Cd2Sb2O5 (P-3m1)

The starting structure is that of Ge2Sb2Te5 (P-3m1), with Te replaced by O and Ge replaced by Cd.

rev-vdW-DF2: plane-wave DFT (VASP), gave the structure

Computing times, on virtual CPUs of a shared server
Method | k-points | One run
rev-vdW-DF2 (VASP) | 11×11×3 | 2.2 min on 2 CPUs
r2SCAN+rVV10 (VASP) | 11×11×3 | 7 min on 2 CPUs
One run is the wall time to compute the 9-atom cell from scratch, at fixed geometry with those k-points, plus any analysis of its bands, orbitals and charges, which differs between methods.

A machine-learned potential finds that this structure, once disturbed, distorts and gains at least 137 meV per atom. The density of states is a broadened average over interpolated bands, and can be 20% or more from the value at the Fermi level itself. The orbitals' densities at the program's own Fermi level add up to more than the rev-vdW-DF2 density of states. Two such values in three are over 10% too low, and some by half.

The crystal is trigonal (P-3m1). Its primitive cell in extended XYZ format, in Å:
9
Lattice="3.4611 0 0 -1.7305 2.9974 0 0 0 12.7932" pbc="T T T"
O 0 0 0
O 1.731 0.999 10.171
O 0 1.998 2.622
O 0 1.998 7.644
O 1.731 0.999 5.149
Cd 0 1.998 11.474
Cd 1.731 0.999 1.32
Sb 0 0 8.576
Sb 0 0 4.217

Property | rev-vdW-DF2
Formation energy (eV/atom) | −1.084
Volume per atom (Å³) | 14.75
Density of states at E_F (states/eV per atom) | 0.07

It has no band gap in rev-vdW-DF2, and the states at the Fermi level are mainly O p.